Relaxed structures: Rb2Na2SeTe

In Rb2Na2SeTe, a fraction x of the Rb atoms was replaced by Cs. Every composition used one cell of 12 atoms with 4 of these sites, and the atoms and the lattice relaxed.

Rb2Na2SeTe (P4mm), relaxed in r2SCAN+SOC (our DFT code):
{"group": "P4mm", "cell": {"a": 5.025, "c": 8.141}, "sites": [["Na", "2c", 0, 0.5, 0.6706], ["Rb", "1a", 0, 0, 0.9968], ["Rb", "1b", 0.5, 0.5, 0.3008], ["Se", "1b", 0.5, 0.5, 0.8665], ["Te", "1a", 0, 0, 0.446]]}

Rb2Na2SeTe (P4mm), relaxed in LDA (CP2K):
{"group": "P4mm", "cell": {"a": 4.879, "c": 7.978}, "sites": [["Na", "2c", 0, 0.5, 0.6707], ["Rb", "1a", 0, 0, 0.2986], ["Rb", "1b", 0.5, 0.5, 0.9985], ["Se", "1a", 0, 0, 0.871], ["Te", "1b", 0.5, 0.5, 0.4417]]}

CsRb3Na4Se2Te2 (I4mm), relaxed in PBEsol (our DFT code):
{"group": "I4mm", "cell": {"a": 7.057, "c": 16.365}, "sites": [["Cs", "2a", 0, 0, 0.0013], ["Na", "8c", 0.2488, 0.2488, 0.8349], ["Rb", "2a", 0, 0, 0.4968], ["Rb", "4b", 0, 0.5, 0.1507], ["Se", "4b", 0, 0.5, 0.4334], ["Te", "2a", 0, 0, 0.2256], ["Te", "2a", 0, 0, 0.7195]]}

CsRb3Na4Se2Te2 (I4mm), relaxed in LDA (CP2K):
{"group": "I4mm", "cell": {"a": 6.943, "c": 16.041}, "sites": [["Cs", "2a", 0, 0, 0.0008], ["Na", "8c", 0.2479, 0.2479, 0.8354], ["Rb", "2a", 0, 0, 0.496], ["Rb", "4b", 0, 0.5, 0.1503], ["Se", "4b", 0, 0.5, 0.4337], ["Te", "2a", 0, 0, 0.2261], ["Te", "2a", 0, 0, 0.7187]]}

CsRbNa2SeTe (P4mm), relaxed in r2SCAN (our DFT code):
{"group": "P4mm", "cell": {"a": 5.078, "c": 8.315}, "sites": [["Cs", "1b", 0.5, 0.5, 0.9975], ["Na", "2c", 0, 0.5, 0.6694], ["Rb", "1a", 0, 0, 0.3049], ["Se", "1a", 0, 0, 0.8587], ["Te", "1b", 0.5, 0.5, 0.4514]]}

CsRbNa2SeTe (P4mm), relaxed in PBEsol (our DFT code):
{"group": "P4mm", "cell": {"a": 5.012, "c": 8.263}, "sites": [["Cs", "1a", 0, 0, 0.9983], ["Na", "2c", 0, 0.5, 0.6693], ["Rb", "1b", 0.5, 0.5, 0.3038], ["Se", "1b", 0.5, 0.5, 0.8632], ["Te", "1a", 0, 0, 0.4474]]}

CsRbNa2SeTe (P4mm), relaxed in r2SCAN+SOC (our DFT code):
{"group": "P4mm", "cell": {"a": 5.078, "c": 8.316}, "sites": [["Cs", "1b", 0.5, 0.5, 0.9975], ["Na", "2c", 0, 0.5, 0.6694], ["Rb", "1a", 0, 0, 0.3049], ["Se", "1a", 0, 0, 0.8587], ["Te", "1b", 0.5, 0.5, 0.4513]]}

CsRbNa2SeTe (P4mm), relaxed in LDA (CP2K):
{"group": "P4mm", "cell": {"a": 4.931, "c": 8.089}, "sites": [["Cs", "1b", 0.5, 0.5, 0.9965], ["Na", "2c", 0, 0.5, 0.6705], ["Rb", "1a", 0, 0, 0.3028], ["Se", "1a", 0, 0, 0.8638], ["Te", "1b", 0.5, 0.5, 0.4471]]}

Cs3RbNa4Se2Te2 (I4mm), relaxed in PBEsol (our DFT code):
{"group": "I4mm", "cell": {"a": 7.135, "c": 16.588}, "sites": [["Cs", "2a", 0, 0, 0.1467], ["Cs", "4b", 0, 0.5, 0.499], ["Na", "8c", 0.2486, 0.2486, 0.3347], ["Rb", "2a", 0, 0, 0.656], ["Se", "2a", 0, 0, 0.4333], ["Se", "2a", 0, 0, 0.9272], ["Te", "4b", 0, 0.5, 0.2255]]}

Cs3RbNa4Se2Te2 (I4mm), relaxed in LDA (CP2K):
{"group": "I4mm", "cell": {"a": 7.034, "c": 16.189}, "sites": [["Cs", "2a", 0, 0, 0.1479], ["Cs", "4b", 0, 0.5, 0.4974], ["Na", "8c", 0.2493, 0.2493, 0.3353], ["Rb", "2a", 0, 0, 0.6556], ["Se", "2a", 0, 0, 0.4335], ["Se", "2a", 0, 0, 0.9271], ["Te", "4b", 0, 0.5, 0.2255]]}

Cs2Na2SeTe (P4mm), relaxed in r2SCAN+SOC (our DFT code):
{"group": "P4mm", "cell": {"a": 5.152, "c": 8.395}, "sites": [["Cs", "1a", 0, 0, 0.3008], ["Cs", "1b", 0.5, 0.5, 0.9967], ["Na", "2c", 0, 0.5, 0.6701], ["Se", "1a", 0, 0, 0.8538], ["Te", "1b", 0.5, 0.5, 0.4597]]}

Cs2Na2SeTe (P4mm), relaxed in LDA (CP2K):
{"group": "P4mm", "cell": {"a": 5.01, "c": 8.119}, "sites": [["Cs", "1a", 0, 0, 0.9938], ["Cs", "1b", 0.5, 0.5, 0.3027], ["Na", "2c", 0, 0.5, 0.6707], ["Se", "1b", 0.5, 0.5, 0.8581], ["Te", "1a", 0, 0, 0.4552]]}
